Crystal record: KScHf2O6 (P4/mmm)

The starting structure is that of SrRuO3 (Pm-3m), with Ru replaced by Hf and Sr replaced by equal parts of K and Sc in one ordered arrangement.

Method
The geometry is from PBE (VASP, 520 eV cutoff) under symmetry constraints. Single-point runs followed with the hybrid HSE06 (our DFT code). Values from the machine-learned potential MACE-MPA-0+D3(BJ) and r2SCAN (our DFT code) follow a separate relaxation.

Computing times, on virtual CPUs of a shared Intel Xeon (Granite Rapids) server
Method | k-points | One run
PBE (VASP) | 6×6×3 | not given
r2SCAN (our DFT code) | 6×6×3 | 28 s on 1 CPU
HSE06 (our DFT code) | 4×4×2 | 1.8 min on 2 CPUs
MACE-MPA-0+D3(BJ) | n/a | 1.3 s on 1 CPU
One run is the wall time to compute the 10-atom cell from scratch, at fixed geometry with those k-points, plus any analysis of its bands, orbitals and charges, which differs between methods.

A machine-learned potential finds that this structure, once disturbed, distorts and gains at least 231 meV per atom.

Structure
The crystal is tetragonal (P4/mmm). Its primitive cell in extended XYZ format, in Å:
10
Lattice="4.0563 0 0 0 4.0563 0 0 0 8.1824" pbc="T T T"
O 0 0 0
O 0 2.028 5.766
O 2.028 0 5.766
O 0 0 4.091
O 0 2.028 2.416
O 2.028 0 2.416
K 2.028 2.028 0
Sc 2.028 2.028 4.091
Hf 0 0 6.103
Hf 0 0 2.079

Properties
Band gap (eV): PBE gives 1.75, HSE06 gives 3.15, r2SCAN gives 2.13
Formation energy (eV/atom): PBE gives −2.982, MACE-MPA-0+D3(BJ) gives −3.185, r2SCAN gives −3.191
Volume per atom (Å³): PBE gives 13.46, MACE-MPA-0+D3(BJ) gives 13.27, r2SCAN gives 13.24
Harmonic-mean hole mass (m_e): r2SCAN gives 1.29

In PBE the gap is indirect; the valence edge is mainly O p; the conduction edge is mainly Sc d.

Stability
At 0 K, MACE-MPA-0+D3(BJ) finds it unstable, with imaginary vibration at the zone centre (down to 313i cm⁻¹).